Tetragonal U2Ir2Tl from first principles

This crystal was modelled from U2Ir2In (P4/mbm) by replacing In by Tl.

Method
The DFT code relaxed the cell in PBEsol, with the DFT code's soft PAW datasets, plane waves to 420 eV, Gaussian smearing of 0.1 eV. That geometry also served for the hybrid HSE06.

Computing times, on virtual CPUs of a shared AMD EPYC server
Method | k-points | One run
PBEsol | 5×5×10 | 98 s on 2 CPUs
r2SCAN | 5×5×10 | 2.1 min on 2 CPUs
HISS | 5×5×10 | 7.8 min on 16 CPUs
HSE06 | 5×5×10 | 8.4 min on 16 CPUs
One run is the wall time to compute the 10-atom cell from scratch, at fixed geometry with those k-points, plus any analysis of its bands, orbitals and charges, which differs between methods.

In compounds of U, Np and Pu the orbital moment opposes the spin and is usually the larger, so a spin moment doesn't compare with a measured moment. Several 5f metals to which DFT gives moments, such as δ-Pu and UAl2, really have no magnetic order. Spin-orbit coupling is strong in a 5f shell, and a method leaves it out unless its name or settings say otherwise. Spin-orbit coupling splits 5f bands by about 1 eV, so the gaps, masses and densities of states of a method without it are rough. PBEsol: Without a Hubbard U, the 5f levels lie too near the Fermi level, and PBEsol's volumes for magnetic 5f compounds are typically 4 to 5% below the measured ones. HSE06: A partly filled 5f shell can settle in one of several states, which need not be the lowest, nor the same in every cell. HSE06 tends to make a metal's bands too wide and its moments too large, so a GGA is often nearer to measurement. The density of states is a broadened average over interpolated bands, and can be 20% or more from the value at the Fermi level itself. Bulk U2Ir2Tl was computed with parallel spins. At its relaxed geometry under PBEsol, the lower of two antiparallel starts ends within 15 meV per magnetic atom, so the true order is left open.

Properties
Method | Formation energy (eV/atom) | Spin moment per atom (μB) | Volume per atom (Å³) | Density of states within 0.4 eV of E_F (states/eV per atom)
PBEsol | −0.230 | 0.33 | 20.23 | 2.15
HSE06 | n/a | 0.84 | n/a | 0.61

It has no band gap in PBEsol, and the states at the Fermi level are mainly U f. It has none in HISS or HSE06 either. The machine-learned potential PET-OMat-S disagrees on the formation energy, giving −0.354 eV/atom.

Stability
At 0 K, the machine-learned potential PET-OMat-S finds no imaginary vibration in a supercell of 20 atoms.

Structure
The crystal is tetragonal (P4/mbm). Its primitive cell in JSON:
{"lattice_angstrom": [[7.7058, 0.0, 0.0], [0.0, 7.7058, 0.0], [0.0, 0.0, 3.4068]], "species": ["Tl", "Tl", "Ir", "Ir", "Ir", "Ir", "U", "U", "U", "U"], "fractional": [[0.5, 0.5, 0.0], [0.0, 0.0, 0.0], [0.1331, 0.6331, 0.0], [0.8669, 0.3669, 0.0], [0.6331, 0.8669, 0.0], [0.3669, 0.1331, 0.0], [0.6666, 0.1666, 0.5], [0.3334, 0.8334, 0.5], [0.1666, 0.3334, 0.5], [0.8334, 0.6666, 0.5]]}